Relaxed structures: MoPt

The outermost plane of Mo on both faces of a (100) film of MoPt was replaced by Ti, Co or Re. The film has 10 atoms in its cell. They relaxed, at the in-plane lattice that an earlier step gave it.

A (100) film of MoPt, about 11 Å thick ({0001} on the underlying hexagonal axes), relaxed in PBE (Quantum ESPRESSO):
10
Lattice="2.7464 0 0 0 4.962 0 0 0 21.993" pbc="T T F"
Pt 1.373 1.61 6.52
Mo 0 4.196 6.573
Mo 0 0.802 8.711
Pt 1.373 3.297 8.754
Pt 1.373 1.678 10.996
Mo 0 4.172 10.996
Pt 1.373 3.297 13.239
Mo 0 0.802 13.282
Mo 0 4.196 15.42
Pt 1.373 1.61 15.473

A (100) film of MoPt, about 11 Å thick ({0001} on the underlying hexagonal axes), relaxed in BLYP (SIESTA):
10
Lattice="2.7464 0 0 0 4.962 0 0 0 21.993" pbc="T T F"
Pt 1.373 1.613 6.366
Mo 0 4.189 6.464
Mo 0 0.812 8.63
Pt 1.373 3.295 8.714
Pt 1.373 1.666 10.996
Mo 0 4.175 10.996
Pt 1.373 3.295 13.279
Mo 0 0.812 13.363
Mo 0 4.189 15.529
Pt 1.373 1.613 15.627

A (100) film of MoPt, about 11 Å thick ({0001} on the underlying hexagonal axes), with Ti for the outermost Mo, relaxed in PBE (Quantum ESPRESSO):
10
Lattice="2.7464 0 0 0 4.962 0 0 0 21.9495" pbc="T T F"
Pt 1.373 1.481 6.486
Ti 0 4.057 6.487
Mo 0 0.908 8.742
Pt 1.373 3.38 8.718
Pt 1.373 1.756 10.975
Mo 0 4.253 10.975
Mo 0 0.908 13.208
Pt 1.373 3.38 13.232
Pt 1.373 1.481 15.464
Ti 0 4.057 15.462

A (100) film of MoPt, about 11 Å thick ({0001} on the underlying hexagonal axes), with Ti for the outermost Mo, relaxed in BLYP (SIESTA):
10
Lattice="2.7464 0 0 0 4.962 0 0 0 21.9495" pbc="T T F"
Pt 1.373 1.391 6.325
Ti 0 3.978 6.36
Pt 1.373 3.424 8.643
Mo 0 0.96 8.693
Pt 1.373 1.832 10.975
Mo 0 4.325 10.975
Mo 0 0.96 13.256
Pt 1.373 3.424 13.306
Pt 1.373 1.391 15.624
Ti 0 3.978 15.59

A (100) film of MoPt, about 11 Å thick ({0001} on the underlying hexagonal axes), with Co for the outermost Mo, spin-polarized, relaxed in PBE (Quantum ESPRESSO):
10
Lattice="2.7464 0 0 0 4.962 0 0 0 21.9495" pbc="T T F"
Pt 1.373 1.537 6.559
Co 0 4.222 6.664
Mo 0 0.819 8.732
Pt 1.373 3.324 8.748
Pt 1.373 1.683 10.975
Mo 0 4.171 10.975
Mo 0 0.819 13.218
Pt 1.373 3.324 13.202
Co 0 4.222 15.286
Pt 1.373 1.537 15.39

A (100) film of MoPt, about 11 Å thick ({0001} on the underlying hexagonal axes), with Co for the outermost Mo, spin-polarized, relaxed in BLYP (SIESTA):
10
Lattice="2.7464 0 0 0 4.962 0 0 0 21.9495" pbc="T T F"
Pt 1.373 1.544 6.427
Co 0 4.208 6.565
Mo 0 0.825 8.655
Pt 1.373 3.328 8.705
Pt 1.373 1.676 10.975
Mo 0 4.174 10.975
Pt 1.373 3.328 13.245
Mo 0 0.825 13.294
Co 0 4.208 15.385
Pt 1.373 1.544 15.522

A (100) film of MoPt, about 11 Å thick ({0001} on the underlying hexagonal axes), with Re for the outermost Mo, relaxed in PBE (Quantum ESPRESSO):
10
Lattice="2.7464 0 0 0 4.962 0 0 0 21.9495" pbc="T T F"
Pt 1.373 1.626 6.506
Re 0 4.238 6.577
Mo 0 0.793 8.685
Pt 1.373 3.282 8.729
Pt 1.373 1.647 10.975
Mo 0 4.135 10.975
Pt 1.373 3.282 13.221
Mo 0 0.793 13.265
Pt 1.373 1.626 15.443
Re 0 4.238 15.373

A (100) film of MoPt, about 11 Å thick ({0001} on the underlying hexagonal axes), with Re for the outermost Mo, relaxed in BLYP (SIESTA):
10
Lattice="2.7464 0 0 0 4.962 0 0 0 21.9495" pbc="T T F"
Pt 1.373 1.65 6.364
Re 0 4.242 6.467
Mo 0 0.789 8.6
Pt 1.373 3.275 8.691
Pt 1.373 1.625 10.975
Mo 0 4.124 10.975
Mo 0 0.789 13.349
Pt 1.373 3.275 13.258
Re 0 4.242 15.482
Pt 1.373 1.65 15.585
